LuNiSi (I41md)

LuNiSi was modelled from CeNiSi (I41md) by replacing Ce by Lu.

PBEsol: plane-wave DFT (our DFT code), gave the structure
HSE06: hybrid DFT (our DFT code), relaxed for itself
MACE-MPA-0: machine-learned potential, relaxed for itself
r2SCAN: meta-GGA DFT (our DFT code), relaxed for itself

Computing times, on virtual CPUs of a shared AMD EPYC server
Method | k-points | One run
PBEsol (our DFT code) | 10×10×10 | 1.8 min on 1 CPU
OFR2 (VASP) | 10×10×10 | not given
r2SCAN (our DFT code) | 10×10×10 | 97 s on 1 CPU
HISS (our DFT code) | 8×8×8 | 2.2 min on 12 CPUs
HSE06 (our DFT code) | 8×8×8 | 98 s on 12 CPUs
MACE-MPA-0 | n/a | under 1 s on 1 CPU
PBEsol+DMFT (w2dynamics) | 10×10×10 | not given
One run is the wall time to compute the 6-atom cell from scratch, at fixed geometry with those k-points, plus any analysis of its bands, orbitals and charges, which differs between methods. DMFT's k-points and times are for primitive cells, which can have fewer atoms, and one run covers its bands and all the iterations of its loop.

The properties listed below are for a state with no moment on Ni. HSE06 tends to make a metal's bands too wide and its moments too large, so a GGA is often nearer to measurement. The density of states is a broadened average over interpolated bands, and can be 20% or more from the value at the Fermi level itself.

The crystal is tetragonal, I41md (No. 109), with a = 3.872 Å, c = 13.382 Å. Its sites are Si 4a (0, 0, 0.4191); Ni 4a (0, 0, 0.5866); Lu 4a (0, 0, 0.0013).

At 0 K, PBEsol finds no imaginary vibration at the zone centre.

Property | PBEsol | HSE06 | MACE-MPA-0 | r2SCAN
Formation energy (eV/atom) | −0.818 | −0.815 | −0.790 | −0.822
Volume per atom (Å³) | 16.72 | 17.25 | 17.27 | 17.04
Bulk modulus (GPa) | 125 | 120 | 109 | 124
Density of states at E_F (states/eV per atom) | 0.65 | 0.45 | n/a | 0.58
Shear modulus (GPa) | 51 | 53 | 36 | 57
Debye temperature from elasticity (K) | 317 | 323 | 269 | 334
Highest phonon at Γ (cm⁻¹) | 412 | 391 | 356 | 404

It has no band gap in PBEsol, and the states at the Fermi level are mainly Lu d and Ni d. It has none in HISS or HSE06 either. Dynamical mean-field theory (PBEsol+DMFT in w2dynamics; U = 8.5 eV and J = 0.93 eV on Ni d; no 4f states) describes the paramagnet at 600 K. Such results depend on U and J. The paramagnet is a Fermi liquid. It has a mass enhancement of 1.1 and no large unscreened d moment.